Relaxed structures: Bi2Pd

Films of Bi2Pd with (110) faces were cut to different thicknesses. Each has the bulk's composition, and bare surfaces. The in-plane lattice was held at the bulk's, and all atoms relaxed.

Bi2Pd (Fm-3m), relaxed in r2SCAN+SOC:
{"group": "Fm-3m", "cell": {"a": 6.828}, "sites": [["Bi", "8c", 0.25, 0.25, 0.25], ["Pd", "4a", 0, 0, 0]]}

The (110) surface of Bi2Pd (Fm-3m), 7.2 Å film, relaxed in r2SCAN:
9
Lattice="4.8129 0 0 0 6.8064 0 0 0 17.7708" pbc="T T F"
Bi 0 1.824 6.468
Bi 0 4.983 6.468
Pd 2.406 3.403 6.807
Pd 0 0 8.885
Bi 2.406 1.604 8.885
Bi 2.406 5.202 8.885
Pd 2.406 3.403 10.963
Bi 0 1.824 11.303
Bi 0 4.983 11.303

The (110) surface of Bi2Pd (Fm-3m), 7.2 Å film, relaxed in PBEsol:
9
Lattice="4.7708 0 0 0 6.7469 0 0 0 17.7708" pbc="T T F"
Bi 0 1.777 6.49
Bi 0 4.97 6.49
Pd 2.385 3.373 6.777
Pd 0 0 8.885
Bi 2.385 1.609 8.885
Bi 2.385 5.138 8.885
Pd 2.385 3.373 10.994
Bi 0 1.777 11.281
Bi 0 4.97 11.281

The (110) surface of Bi2Pd (Fm-3m), 7.2 Å film, relaxed in r2SCAN+SOC:
9
Lattice="4.8281 0 0 0 6.828 0 0 0 17.7708" pbc="T T F"
Bi 0 1.846 6.455
Bi 0 4.982 6.455
Pd 2.414 3.414 6.802
Pd 0 0 8.885
Bi 2.414 1.596 8.885
Bi 2.414 5.232 8.885
Pd 2.414 3.414 10.969
Bi 0 1.846 11.316
Bi 0 4.982 11.316

The (110) surface of Bi2Pd (Fm-3m), 9.5 Å film, relaxed in r2SCAN:
12
Lattice="4.8129 0 0 0 6.8064 0 0 0 20.1562" pbc="T T F"
Bi 0 1.828 6.456
Bi 0 4.979 6.456
Pd 2.406 3.403 6.758
Pd 0 0 8.79
Bi 2.406 1.622 8.882
Bi 2.406 5.184 8.882
Bi 0 1.781 11.274
Bi 0 5.025 11.274
Pd 2.406 3.403 11.366
Pd 0 0 13.398
Bi 2.406 1.575 13.7
Bi 2.406 5.231 13.7

The (110) surface of Bi2Pd (Fm-3m), 9.5 Å film, relaxed in PBEsol:
12
Lattice="4.7708 0 0 0 6.7469 0 0 0 20.1562" pbc="T T F"
Bi 0 1.775 6.504
Bi 0 4.972 6.504
Pd 2.385 3.373 6.755
Pd 0 0 8.833
Bi 2.385 1.628 8.899
Bi 2.385 5.119 8.899
Bi 0 1.745 11.257
Pd 2.385 3.373 11.323
Bi 0 5.002 11.257
Pd 0 0 13.401
Bi 2.385 1.598 13.652
Bi 2.385 5.149 13.652

The (110) surface of Bi2Pd (Fm-3m), 9.5 Å film, relaxed in r2SCAN+SOC:
12
Lattice="4.8281 0 0 0 6.828 0 0 0 20.1562" pbc="T T F"
Bi 0 1.838 6.419
Bi 0 4.99 6.419
Pd 2.414 3.414 6.762
Pd 0 0 8.749
Bi 2.414 1.621 8.887
Bi 2.414 5.207 8.887
Bi 0 1.793 11.269
Bi 0 5.035 11.269
Pd 2.414 3.414 11.407
Pd 0 0 13.394
Bi 2.414 1.576 13.738
Bi 2.414 5.252 13.738

The (110) surface of Bi2Pd (Fm-3m), 11.9 Å film, relaxed in r2SCAN:
15
Lattice="4.8129 0 0 0 6.8064 0 0 0 22.5416" pbc="T T F"
Bi 0 1.758 6.469
Bi 0 5.049 6.469
Pd 2.406 3.403 6.726
Pd 0 0 8.809
Bi 2.406 1.66 8.877
Bi 2.406 5.147 8.877
Bi 0 1.712 11.271
Pd 2.406 3.403 11.271
Bi 0 5.095 11.271
Pd 0 0 13.732
Bi 2.406 1.66 13.664
Bi 2.406 5.147 13.664
Pd 2.406 3.403 15.815
Bi 0 1.758 16.073
Bi 0 5.049 16.073

The (110) surface of Bi2Pd (Fm-3m), 11.9 Å film, relaxed in PBEsol:
15
Lattice="4.7708 0 0 0 6.7469 0 0 0 22.5416" pbc="T T F"
Bi 0 1.731 6.511
Bi 0 5.016 6.511
Pd 2.385 3.373 6.743
Pd 0 0 8.842
Bi 2.385 1.651 8.904
Bi 2.385 5.096 8.904
Bi 0 1.692 11.271
Pd 2.385 3.373 11.271
Bi 0 5.055 11.271
Bi 2.385 1.651 13.638
Bi 2.385 5.096 13.638
Pd 0 0 13.699
Pd 2.385 3.373 15.798
Bi 0 1.731 16.03
Bi 0 5.016 16.03

The (110) surface of Bi2Pd (Fm-3m), 11.9 Å film, relaxed in r2SCAN+SOC:
15
Lattice="4.8281 0 0 0 6.828 0 0 0 22.5416" pbc="T T F"
Bi 0 1.81 6.43
Bi 0 5.018 6.43
Pd 2.414 3.414 6.72
Pd 0 0 8.793
Bi 2.414 1.644 8.871
Bi 2.414 5.184 8.871
Bi 0 1.724 11.271
Pd 2.414 3.414 11.271
Bi 0 5.104 11.271
Pd 0 0 13.748
Bi 2.414 1.644 13.671
Bi 2.414 5.184 13.671
Pd 2.414 3.414 15.822
Bi 0 1.81 16.112
Bi 0 5.018 16.112

The (110) surface of Bi2Pd (Fm-3m), 14.3 Å film, relaxed in r2SCAN:
18
Lattice="4.8129 0 0 0 6.8064 0 0 0 24.927" pbc="T T F"
Bi 0 1.806 6.424
Bi 0 5.001 6.424
Pd 2.406 3.403 6.708
Pd 0 0 8.738
Bi 2.406 1.648 8.87
Bi 2.406 5.159 8.87
Bi 0 1.715 11.248
Bi 0 5.091 11.248
Pd 2.406 3.403 11.297
Pd 0 0 13.63
Bi 2.406 1.688 13.679
Bi 2.406 5.119 13.679
Bi 0 1.755 16.057
Bi 0 5.051 16.057
Pd 2.406 3.403 16.189
Pd 0 0 18.219
Bi 2.406 1.597 18.503
Bi 2.406 5.209 18.503

The (110) surface of Bi2Pd (Fm-3m), 14.3 Å film, relaxed in PBEsol:
18
Lattice="4.7708 0 0 0 6.7469 0 0 0 24.927" pbc="T T F"
Bi 0 1.764 6.479
Bi 0 4.983 6.479
Pd 2.385 3.373 6.732
Pd 0 0 8.79
Bi 2.385 1.647 8.905
Bi 2.385 5.1 8.905
Bi 0 1.691 11.261
Pd 2.385 3.373 11.298
Bi 0 5.056 11.261
Pd 0 0 13.629
Bi 2.385 1.682 13.666
Bi 2.385 5.065 13.666
Bi 0 1.727 16.022
Bi 0 5.02 16.022
Pd 2.385 3.373 16.137
Pd 0 0 18.195
Bi 2.385 1.61 18.448
Bi 2.385 5.137 18.448

The (110) surface of Bi2Pd (Fm-3m), 14.3 Å film, relaxed in r2SCAN+SOC:
18
Lattice="4.8281 0 0 0 6.828 0 0 0 24.927" pbc="T T F"
Bi 0 1.83 6.387
Bi 0 4.998 6.387
Pd 2.414 3.414 6.705
Pd 0 0 8.726
Bi 2.414 1.644 8.863
Bi 2.414 5.184 8.863
Bi 0 1.728 11.241
Bi 0 5.1 11.241
Pd 2.414 3.414 11.307
Pd 0 0 13.62
Bi 2.414 1.686 13.686
Bi 2.414 5.142 13.686
Bi 0 1.77 16.064
Bi 0 5.058 16.064
Pd 2.414 3.414 16.201
Pd 0 0 18.222
Bi 2.414 1.584 18.54
Bi 2.414 5.244 18.54
